Relaxed structures: TbPt2Si2

In TbPt2Si2, every Tb atom was replaced by Sc, La or Nd. Each began in the structure of TbPt2Si2, and the atoms and the lattice relaxed within its symmetry.

TbPt2Si2 (I4/mmm), spin-polarized, unstable to distortion according to a learned potential, relaxed in PBEsol (VASP):
{"group": "I4/mmm", "cell": {"a": 4.122, "c": 9.887}, "sites": [["Pt", "4d", 0, 0.5, 0.25], ["Si", "4e", 0, 0, 0.383], ["Tb", "2a", 0, 0, 0]]}

ScPt2Si2 (I4/mmm), unstable to distortion according to a learned potential, relaxed in PBEsol (VASP):
{"group": "I4/mmm", "cell": {"a": 3.963, "c": 10.105}, "sites": [["Pt", "4d", 0, 0.5, 0.25], ["Sc", "2a", 0, 0, 0], ["Si", "4e", 0, 0, 0.3893]]}

LaPt2Si2 (I4/mmm), relaxed in PBEsol (VASP):
{"group": "I4/mmm", "cell": {"a": 4.24, "c": 9.952}, "sites": [["La", "2a", 0, 0, 0], ["Pt", "4d", 0, 0.5, 0.25], ["Si", "4e", 0, 0, 0.3779]]}

NdPt2Si2 (I4/mmm), spin-polarized, relaxed in PBEsol (VASP):
{"group": "I4/mmm", "cell": {"a": 4.1, "c": 10.187}, "sites": [["Nd", "2a", 0, 0, 0], ["Pt", "4d", 0, 0.5, 0.25], ["Si", "4e", 0, 0, 0.3838]]}

ScPt2Si2 (I4/mmm), held on the lattice of TbPt2Si2, relaxed in PBEsol (VASP):
{"group": "I4/mmm", "cell": {"a": 4.122, "c": 9.887}, "sites": [["Pt", "4d", 0, 0.5, 0.25], ["Sc", "2a", 0, 0, 0], ["Si", "4e", 0, 0, 0.3834]]}
